Relaxed structures: TaWN2

Films of TaWN2 with (110) faces were cut to different thicknesses. Each has the bulk's composition, and bare surfaces. Indices refer to the conventional cell of the ordered crystal (Cmc21). On the hexagonal axes of the simpler crystal in which Ta and W aren't told apart, (110) is of the type {11-22}. The in-plane lattice was held at the bulk's, and all atoms relaxed.

TaWN2 (Cmc21), relaxed in r2SCAN:
{"group": "Cmc2_1", "cell": {"a": 5.747, "b": 5.793, "c": 5.03}, "sites": [["N", "8b", 0.248, 0.3759, 0.6667], ["Ta", "4a", 0, 0.3729, 0.9993], ["W", "4a", 0, 0.1272, 0.5005]]}

The (110) surface of TaWN2 (Cmc21), 4.1 Å film, relaxed in r2SCAN:
8
Lattice="4.0801 0 0 0 5.0299 0 0 0 16.0349" pbc="T T F"
W 0.504 2.482 6.636
N 2.343 3.28 6.571
Ta 1.576 0.043 7.44
N 3.581 0.901 7.594
N 0.533 3.416 8.441
Ta 2.538 2.558 8.595
W 3.61 4.997 9.399
N 1.771 0.765 9.464

The (110) surface of TaWN2 (Cmc21), 4.1 Å film, relaxed in PBEsol:
8
Lattice="4.0627 0 0 0 5.0066 0 0 0 16.0349" pbc="T T F"
W 0.477 2.484 6.639
N 2.351 3.252 6.584
Ta 1.57 0.041 7.436
N 3.566 0.898 7.595
N 0.53 3.402 8.439
Ta 2.526 2.545 8.599
W 3.619 4.988 9.396
N 1.746 0.748 9.451

The (110) surface of TaWN2 (Cmc21), 8.1 Å film, relaxed in r2SCAN:
16
Lattice="4.0801 0 0 0 5.0299 0 0 0 20.0975" pbc="T T F"
W 0.526 2.465 6.602
N 2.353 3.301 6.577
Ta 1.544 0 7.445
N 3.543 0.864 7.594
Ta 2.554 2.528 8.523
N 0.502 3.374 8.539
W 3.599 0.026 9.523
N 1.551 0.855 9.545
W 0.549 2.541 10.574
N 2.597 3.37 10.552
Ta 1.594 0.013 11.574
N 3.646 0.859 11.559
N 0.604 3.379 12.503
Ta 2.604 2.515 12.652
N 1.795 0.786 13.52
W 3.622 4.98 13.495

The (110) surface of TaWN2 (Cmc21), 8.1 Å film, relaxed in PBEsol:
16
Lattice="4.0627 0 0 0 5.0066 0 0 0 20.0975" pbc="T T F"
W 0.507 2.463 6.615
N 2.348 3.283 6.586
Ta 1.534 0.003 7.462
N 3.535 0.859 7.598
Ta 2.54 2.514 8.533
N 0.501 3.357 8.539
W 3.584 0.026 9.525
N 1.544 0.847 9.545
W 0.546 2.53 10.572
N 2.586 3.351 10.553
Ta 1.59 0.01 11.565
N 3.629 0.853 11.558
N 0.595 3.362 12.499
Ta 2.596 2.506 12.636
N 1.782 0.779 13.511
W 3.624 4.966 13.482

The (110) surface of TaWN2 (Cmc21), 12.2 Å film, relaxed in r2SCAN:
24
Lattice="4.0801 0 0 0 5.0299 0 0 0 24.16" pbc="T T F"
W 0.504 2.461 6.605
N 2.343 3.29 6.576
Ta 1.531 5.021 7.439
N 3.527 0.85 7.59
Ta 2.539 2.519 8.518
N 0.49 3.373 8.531
W 3.577 0.027 9.516
N 1.523 0.85 9.545
W 0.535 2.528 10.558
N 2.565 3.363 10.566
Ta 1.568 0.017 11.56
N 3.608 0.85 11.565
Ta 2.614 2.532 12.6
N 0.574 3.365 12.595
W 3.647 0.013 13.602
N 1.616 0.848 13.594
W 0.605 2.542 14.644
N 2.659 3.365 14.615
Ta 1.643 0.004 15.642
N 3.692 0.858 15.629
N 0.654 3.365 16.57
Ta 2.65 2.506 16.721
N 1.839 0.775 17.584
W 3.677 4.976 17.555

The (110) surface of TaWN2 (Cmc21), 12.2 Å film, relaxed in PBEsol:
24
Lattice="4.0627 0 0 0 5.0066 0 0 0 24.16" pbc="T T F"
W 0.484 2.459 6.626
N 2.338 3.273 6.593
Ta 1.52 5 7.465
N 3.515 0.845 7.602
Ta 2.523 2.506 8.538
N 0.487 3.355 8.539
W 3.561 0.028 9.528
N 1.516 0.842 9.553
W 0.53 2.517 10.565
N 2.554 3.347 10.571
Ta 1.562 0.015 11.563
N 3.593 0.846 11.566
Ta 2.602 2.519 12.597
N 0.571 3.349 12.594
W 3.634 0.013 13.595
N 1.61 0.844 13.589
W 0.603 2.531 14.632
N 2.648 3.345 14.607
Ta 1.641 0.003 15.622
N 3.677 0.852 15.621
N 0.649 3.348 16.558
Ta 2.644 2.496 16.695
W 3.68 4.962 17.534
N 1.827 0.77 17.567
